Relaxed structures: TiVO4

In TiVO4, a fraction x of the V atoms was replaced by Hf. Every composition used one cell of 12 atoms with 2 of these sites, and the atoms and the lattice relaxed.

TiVO4 (Pmn21), spin-polarized, relaxed in PBE (VASP):
{"group": "Pmn2_1", "cell": {"a": 3.749, "b": 5.949, "c": 8.914}, "sites": [["O", "2a", 0, 0.293, 0.0832], ["O", "2a", 0, 0.4985, 0.7589], ["O", "2a", 0, 0.7894, 0.4208], ["O", "2a", 0, 0.992, 0.7352], ["Ti", "2a", 0, 0.2474, 0.8653], ["V", "2a", 0, 0.7461, 0.6365]]}

TiHfO4 (Pmn21), relaxed in PBE (VASP):
{"group": "Pmn2_1", "cell": {"a": 3.919, "b": 6.249, "c": 9.309}, "sites": [["Hf", "2a", 0, 0.7484, 0.6372], ["O", "2a", 0, 0.0077, 0.7561], ["O", "2a", 0, 0.2506, 0.0785], ["O", "2a", 0, 0.4864, 0.7532], ["O", "2a", 0, 0.7506, 0.4125], ["Ti", "2a", 0, 0.2484, 0.8625]]}
